Crystal record: LuAuPF (R3m)

LuAuPF was modelled from LuAgNF (R3m; itself made from SrO by substitution) by replacing N by P, then replacing Ag by Au.

Method
PBE: plane-wave DFT (VASP), gave the structure
PET-MAD-S 1.6: machine-learned potential, relaxed for itself

Computing times, on virtual CPUs of a shared server
Method | k-points | One run
PBE (VASP) | 11×11×11 | 2.7 min on 1 CPU
r2SCAN (VASP) | 11×11×11 | 3.9 min on 2 CPUs
PET-MAD-S 1.6 | n/a | under 1 s on 1 CPU
One run is the wall time to compute the 4-atom cell from scratch, at fixed geometry with those k-points, plus any analysis of its bands, orbitals and charges, which differs between methods.

A machine-learned potential finds that this structure, once disturbed, distorts and gains at least 113 meV per atom. The formation energy's elemental references include orthorhombic P. PBE (VASP): With the Lu_3 pseudopotential, Lu's bonds to O and F come out up to about 1% shorter than in all-electron runs with the same functional, and volumes up to 4% smaller. The Fermi velocity is from interpolated bands, which at times puts it 10 to 20% too low. The density of states is a broadened average over interpolated bands, and can be 20% or more from the value at the Fermi level itself.

Structure
The crystal is trigonal (R3m). Its primitive cell in JSON:
{"lattice_angstrom": [[4.0936, 0.0, 0.0], [-2.0468, -3.5452, 0.0], [0.0, 2.3635, -4.7269]], "species": ["P", "F", "Au", "Lu"], "fractional": [[0.0239, 0.0478, 0.0717], [0.5312, 0.0624, 0.5936], [0.7207, 0.4414, 0.1621], [0.2242, 0.4484, 0.6726]]}

Properties
Property | PBE | PET-MAD-S 1.6
Formation energy (eV/atom) | −1.599 | −1.787
Volume per atom (Å³) | 17.15 | 16.36
Bulk modulus (GPa) | n/a | 152
Density of states at E_F (states/eV per atom) | 0.29 | n/a
Mean Fermi velocity (10⁵ m/s) | 3.3 | n/a

It has no band gap in PBE.

Stability
At 0 K, PET-MAD-S 1.6 finds no imaginary vibration in a supercell of 32 atoms.